Relaxed structures: La4Zn4Al3In

A uniaxial stress strained La4Zn4Al3In along [100]. Positive strain is tensile. Indices refer to the conventional cell of the ordered crystal (Pm). The atoms and the rest of the lattice relaxed, so that the only stress is the imposed one.

La4Zn4Al3In (Pm), relaxed in HISS:
{"group": "Pm", "cell": {"a": 7.752, "b": 4.718, "c": 7.853, "beta": 91.26}, "sites": [["Al", "1a", 0.9393, 0, 0.3312], ["Al", "1b", 0.4429, 0.5, 0.8378], ["Al", "1b", 0.5566, 0.5, 0.1595], ["In", "1a", 0.0519, 0, 0.6631], ["La", "1a", 0.2506, 0, 0.0399], ["La", "1a", 0.7511, 0, 0.9666], ["La", "1b", 0.2553, 0.5, 0.461], ["La", "1b", 0.7436, 0.5, 0.5309], ["Zn", "1a", 0.4467, 0, 0.6643], ["Zn", "1a", 0.5598, 0, 0.3337], ["Zn", "1b", 0.0601, 0.5, 0.8465], ["Zn", "1b", 0.9419, 0.5, 0.1655]]}

La4Zn4Al3In (Pm), relaxed in HSE06:
{"group": "Pm", "cell": {"a": 7.752, "b": 4.725, "c": 7.859, "beta": 91.26}, "sites": [["Al", "1a", 0.9398, 0, 0.3308], ["Al", "1b", 0.4432, 0.5, 0.8376], ["Al", "1b", 0.556, 0.5, 0.1595], ["In", "1a", 0.0516, 0, 0.6631], ["La", "1a", 0.2508, 0, 0.0404], ["La", "1a", 0.7508, 0, 0.9664], ["La", "1b", 0.2553, 0.5, 0.4604], ["La", "1b", 0.7435, 0.5, 0.5311], ["Zn", "1a", 0.4469, 0, 0.6643], ["Zn", "1a", 0.56, 0, 0.3337], ["Zn", "1b", 0.0603, 0.5, 0.847], ["Zn", "1b", 0.9416, 0.5, 0.1658]]}

La4Zn4Al3In (Pm), -0.75% uniaxial strain along [100], relaxed in r2SCAN:
{"group": "Pm", "cell": {"a": 7.693, "b": 4.702, "c": 7.83, "beta": 91.31}, "sites": [["Al", "1a", 0.9373, 0, 0.3298], ["Al", "1b", 0.4404, 0.5, 0.837], ["Al", "1b", 0.5585, 0.5, 0.1602], ["In", "1a", 0.0538, 0, 0.6631], ["La", "1a", 0.2498, 0, 0.0428], ["La", "1a", 0.7511, 0, 0.9639], ["La", "1b", 0.2567, 0.5, 0.4576], ["La", "1b", 0.7426, 0.5, 0.5337], ["Zn", "1a", 0.4464, 0, 0.6638], ["Zn", "1a", 0.5616, 0, 0.3343], ["Zn", "1b", 0.0616, 0.5, 0.8485], ["Zn", "1b", 0.9402, 0.5, 0.1652]]}

La4Zn4Al3In (Pm), -0.75% uniaxial strain along [100], relaxed in PBEsol:
{"group": "Pm", "cell": {"a": 7.579, "b": 4.644, "c": 7.745, "beta": 91.51}, "sites": [["Al", "1a", 0.9354, 0, 0.3294], ["Al", "1b", 0.4383, 0.5, 0.8359], ["Al", "1b", 0.5609, 0.5, 0.1614], ["In", "1a", 0.0567, 0, 0.6635], ["La", "1a", 0.2489, 0, 0.0466], ["La", "1a", 0.7515, 0, 0.9602], ["La", "1b", 0.2574, 0.5, 0.4531], ["La", "1b", 0.7422, 0.5, 0.5381], ["Zn", "1a", 0.4472, 0, 0.6624], ["Zn", "1a", 0.5607, 0, 0.3355], ["Zn", "1b", 0.0602, 0.5, 0.8491], ["Zn", "1b", 0.9406, 0.5, 0.1647]]}

La4Zn4Al3In (Pm), -0.75% uniaxial strain along [100], relaxed in HISS:
{"group": "Pm", "cell": {"a": 7.694, "b": 4.722, "c": 7.874, "beta": 91.29}, "sites": [["Al", "1a", 0.9396, 0, 0.3313], ["Al", "1b", 0.4431, 0.5, 0.8379], ["Al", "1b", 0.5565, 0.5, 0.1594], ["In", "1a", 0.0516, 0, 0.663], ["La", "1a", 0.2502, 0, 0.0395], ["La", "1a", 0.7513, 0, 0.9671], ["La", "1b", 0.2556, 0.5, 0.4615], ["La", "1b", 0.7434, 0.5, 0.5303], ["Zn", "1a", 0.4469, 0, 0.6646], ["Zn", "1a", 0.5598, 0, 0.3335], ["Zn", "1b", 0.06, 0.5, 0.8461], ["Zn", "1b", 0.9419, 0.5, 0.1656]]}

La4Zn4Al3In (Pm), -0.75% uniaxial strain along [100], relaxed in HSE06:
{"group": "Pm", "cell": {"a": 7.694, "b": 4.729, "c": 7.881, "beta": 91.29}, "sites": [["Al", "1a", 0.9402, 0, 0.3309], ["Al", "1b", 0.4434, 0.5, 0.8377], ["Al", "1b", 0.5559, 0.5, 0.1594], ["In", "1a", 0.0512, 0, 0.663], ["La", "1a", 0.2504, 0, 0.0398], ["La", "1a", 0.7511, 0, 0.967], ["La", "1b", 0.2557, 0.5, 0.461], ["La", "1b", 0.7432, 0.5, 0.5305], ["Zn", "1a", 0.4471, 0, 0.6646], ["Zn", "1a", 0.5599, 0, 0.3335], ["Zn", "1b", 0.0601, 0.5, 0.8466], ["Zn", "1b", 0.9417, 0.5, 0.1659]]}

La4Zn4Al3In (Pm), -1.5% uniaxial strain along [100], relaxed in r2SCAN:
{"group": "Pm", "cell": {"a": 7.635, "b": 4.706, "c": 7.857, "beta": 91.37}, "sites": [["Al", "1a", 0.9378, 0, 0.33], ["Al", "1b", 0.4407, 0.5, 0.8372], ["Al", "1b", 0.5583, 0.5, 0.16], ["In", "1a", 0.0532, 0, 0.663], ["La", "1a", 0.2493, 0, 0.042], ["La", "1a", 0.7516, 0, 0.9646], ["La", "1b", 0.2572, 0.5, 0.4585], ["La", "1b", 0.742, 0.5, 0.533], ["Zn", "1a", 0.4466, 0, 0.6643], ["Zn", "1a", 0.5614, 0, 0.3339], ["Zn", "1b", 0.0613, 0.5, 0.8481], ["Zn", "1b", 0.9405, 0.5, 0.1654]]}

La4Zn4Al3In (Pm), -1.5% uniaxial strain along [100], relaxed in PBEsol:
{"group": "Pm", "cell": {"a": 7.522, "b": 4.647, "c": 7.777, "beta": 91.59}, "sites": [["Al", "1a", 0.9362, 0, 0.3296], ["Al", "1b", 0.4389, 0.5, 0.8361], ["Al", "1b", 0.5603, 0.5, 0.1612], ["In", "1a", 0.0557, 0, 0.6634], ["La", "1a", 0.2483, 0, 0.0455], ["La", "1a", 0.7521, 0, 0.9613], ["La", "1b", 0.2582, 0.5, 0.4545], ["La", "1b", 0.7414, 0.5, 0.5369], ["Zn", "1a", 0.4477, 0, 0.663], ["Zn", "1a", 0.5603, 0, 0.335], ["Zn", "1b", 0.0596, 0.5, 0.8486], ["Zn", "1b", 0.9413, 0.5, 0.165]]}

La4Zn4Al3In (Pm), -1.5% uniaxial strain along [100], relaxed in HISS:
{"group": "Pm", "cell": {"a": 7.636, "b": 4.726, "c": 7.897, "beta": 91.32}, "sites": [["Al", "1a", 0.94, 0, 0.3315], ["Al", "1b", 0.4433, 0.5, 0.8381], ["Al", "1b", 0.5563, 0.5, 0.1593], ["In", "1a", 0.0512, 0, 0.6629], ["La", "1a", 0.2498, 0, 0.0389], ["La", "1a", 0.7516, 0, 0.9677], ["La", "1b", 0.256, 0.5, 0.4621], ["La", "1b", 0.743, 0.5, 0.5297], ["Zn", "1a", 0.4471, 0, 0.665], ["Zn", "1a", 0.5597, 0, 0.3332], ["Zn", "1b", 0.0599, 0.5, 0.8458], ["Zn", "1b", 0.9421, 0.5, 0.1658]]}

La4Zn4Al3In (Pm), -1.5% uniaxial strain along [100], relaxed in HSE06:
{"group": "Pm", "cell": {"a": 7.636, "b": 4.733, "c": 7.905, "beta": 91.33}, "sites": [["Al", "1a", 0.9406, 0, 0.3311], ["Al", "1b", 0.4437, 0.5, 0.8379], ["Al", "1b", 0.5556, 0.5, 0.1593], ["In", "1a", 0.0507, 0, 0.6629], ["La", "1a", 0.2499, 0, 0.0392], ["La", "1a", 0.7514, 0, 0.9676], ["La", "1b", 0.2562, 0.5, 0.4618], ["La", "1b", 0.7428, 0.5, 0.5298], ["Zn", "1a", 0.4474, 0, 0.665], ["Zn", "1a", 0.5598, 0, 0.3332], ["Zn", "1b", 0.0599, 0.5, 0.8463], ["Zn", "1b", 0.942, 0.5, 0.166]]}

La4Zn4Al3In (Pm), -2.25% uniaxial strain along [100], relaxed in r2SCAN:
{"group": "Pm", "cell": {"a": 7.577, "b": 4.71, "c": 7.886, "beta": 91.43}, "sites": [["Al", "1a", 0.9383, 0, 0.3302], ["Al", "1b", 0.441, 0.5, 0.8374], ["Al", "1b", 0.558, 0.5, 0.1598], ["In", "1a", 0.0527, 0, 0.6629], ["La", "1a", 0.2487, 0, 0.0413], ["La", "1a", 0.752, 0, 0.9654], ["La", "1b", 0.2578, 0.5, 0.4594], ["La", "1b", 0.7415, 0.5, 0.5321], ["Zn", "1a", 0.4469, 0, 0.6648], ["Zn", "1a", 0.5613, 0, 0.3334], ["Zn", "1b", 0.061, 0.5, 0.8477], ["Zn", "1b", 0.9407, 0.5, 0.1657]]}

La4Zn4Al3In (Pm), -2.25% uniaxial strain along [100], relaxed in PBEsol:
{"group": "Pm", "cell": {"a": 7.464, "b": 4.65, "c": 7.81, "beta": 91.68}, "sites": [["Al", "1a", 0.9371, 0, 0.3298], ["Al", "1b", 0.4397, 0.5, 0.8363], ["Al", "1b", 0.5596, 0.5, 0.1609], ["In", "1a", 0.0547, 0, 0.6633], ["La", "1a", 0.2476, 0, 0.0443], ["La", "1a", 0.7528, 0, 0.9625], ["La", "1b", 0.2591, 0.5, 0.4559], ["La", "1b", 0.7405, 0.5, 0.5354], ["Zn", "1a", 0.4482, 0, 0.6637], ["Zn", "1a", 0.5599, 0, 0.3343], ["Zn", "1b", 0.0589, 0.5, 0.8481], ["Zn", "1b", 0.9419, 0.5, 0.1654]]}

La4Zn4Al3In (Pm), -2.25% uniaxial strain along [100], relaxed in HISS:
{"group": "Pm", "cell": {"a": 7.578, "b": 4.73, "c": 7.921, "beta": 91.36}, "sites": [["Al", "1a", 0.9405, 0, 0.3316], ["Al", "1b", 0.4436, 0.5, 0.8382], ["Al", "1b", 0.556, 0.5, 0.1592], ["In", "1a", 0.0506, 0, 0.6629], ["La", "1a", 0.2494, 0, 0.0383], ["La", "1a", 0.7519, 0, 0.9683], ["La", "1b", 0.2565, 0.5, 0.4628], ["La", "1b", 0.7426, 0.5, 0.5291], ["Zn", "1a", 0.4474, 0, 0.6654], ["Zn", "1a", 0.5596, 0, 0.3329], ["Zn", "1b", 0.0596, 0.5, 0.8454], ["Zn", "1b", 0.9423, 0.5, 0.166]]}

La4Zn4Al3In (Pm), -2.25% uniaxial strain along [100], relaxed in HSE06:
{"group": "Pm", "cell": {"a": 7.578, "b": 4.737, "c": 7.93, "beta": 91.38}, "sites": [["Al", "1a", 0.9412, 0, 0.3312], ["Al", "1b", 0.4442, 0.5, 0.8381], ["Al", "1b", 0.5552, 0.5, 0.1592], ["In", "1a", 0.05, 0, 0.6628], ["La", "1a", 0.2495, 0, 0.0385], ["La", "1a", 0.7518, 0, 0.9683], ["La", "1b", 0.2567, 0.5, 0.4626], ["La", "1b", 0.7424, 0.5, 0.5291], ["Zn", "1a", 0.4477, 0, 0.6654], ["Zn", "1a", 0.5596, 0, 0.3328], ["Zn", "1b", 0.0595, 0.5, 0.8459], ["Zn", "1b", 0.9423, 0.5, 0.1662]]}

La4Zn4Al3In (Pm), -2.25% uniaxial strain along [100], other dimensions held, relaxed in r2SCAN:
{"group": "Pm", "cell": {"a": 7.577, "b": 4.698, "c": 7.803, "beta": 91.23}, "sites": [["Al", "1a", 0.9365, 0, 0.3299], ["Al", "1b", 0.4395, 0.5, 0.8371], ["Al", "1b", 0.5597, 0.5, 0.1602], ["In", "1a", 0.0545, 0, 0.6629], ["La", "1a", 0.2495, 0, 0.0434], ["La", "1a", 0.7512, 0, 0.9634], ["La", "1b", 0.2571, 0.5, 0.4567], ["La", "1b", 0.7424, 0.5, 0.5346], ["Zn", "1a", 0.4464, 0, 0.6636], ["Zn", "1a", 0.5617, 0, 0.3348], ["Zn", "1b", 0.0617, 0.5, 0.8483], ["Zn", "1b", 0.9399, 0.5, 0.1649]]}

La4Zn4Al3In (Pm), -2.25% uniaxial strain along [100], other dimensions held, relaxed in PBEsol:
{"group": "Pm", "cell": {"a": 7.464, "b": 4.639, "c": 7.714, "beta": 91.41}, "sites": [["Al", "1a", 0.9349, 0, 0.3294], ["Al", "1b", 0.4377, 0.5, 0.836], ["Al", "1b", 0.5616, 0.5, 0.1614], ["In", "1a", 0.057, 0, 0.6633], ["La", "1a", 0.2487, 0, 0.0469], ["La", "1a", 0.7516, 0, 0.9601], ["La", "1b", 0.2579, 0.5, 0.4528], ["La", "1b", 0.7419, 0.5, 0.5385], ["Zn", "1a", 0.4476, 0, 0.6624], ["Zn", "1a", 0.5605, 0, 0.3358], ["Zn", "1b", 0.0598, 0.5, 0.8488], ["Zn", "1b", 0.9408, 0.5, 0.1646]]}

La4Zn4Al3In (Pm), -2.25% uniaxial strain along [100], other dimensions held, relaxed in HISS:
{"group": "Pm", "cell": {"a": 7.578, "b": 4.718, "c": 7.854, "beta": 91.22}, "sites": [["Al", "1a", 0.9391, 0, 0.3313], ["Al", "1b", 0.4425, 0.5, 0.838], ["Al", "1b", 0.5573, 0.5, 0.1595], ["In", "1a", 0.052, 0, 0.6628], ["La", "1a", 0.2498, 0, 0.0398], ["La", "1a", 0.7515, 0, 0.9668], ["La", "1b", 0.2561, 0.5, 0.4609], ["La", "1b", 0.7431, 0.5, 0.531], ["Zn", "1a", 0.4469, 0, 0.6645], ["Zn", "1a", 0.5599, 0, 0.3339], ["Zn", "1b", 0.0602, 0.5, 0.8459], ["Zn", "1b", 0.9416, 0.5, 0.1655]]}

La4Zn4Al3In (Pm), -2.25% uniaxial strain along [100], other dimensions held, relaxed in HSE06:
{"group": "Pm", "cell": {"a": 7.578, "b": 4.724, "c": 7.86, "beta": 91.22}, "sites": [["Al", "1a", 0.9397, 0, 0.3309], ["Al", "1b", 0.4429, 0.5, 0.8378], ["Al", "1b", 0.5566, 0.5, 0.1595], ["In", "1a", 0.0516, 0, 0.6628], ["La", "1a", 0.2499, 0, 0.0402], ["La", "1a", 0.7513, 0, 0.9667], ["La", "1b", 0.2562, 0.5, 0.4605], ["La", "1b", 0.7429, 0.5, 0.5311], ["Zn", "1a", 0.4472, 0, 0.6645], ["Zn", "1a", 0.56, 0, 0.3338], ["Zn", "1b", 0.0602, 0.5, 0.8464], ["Zn", "1b", 0.9415, 0.5, 0.1657]]}
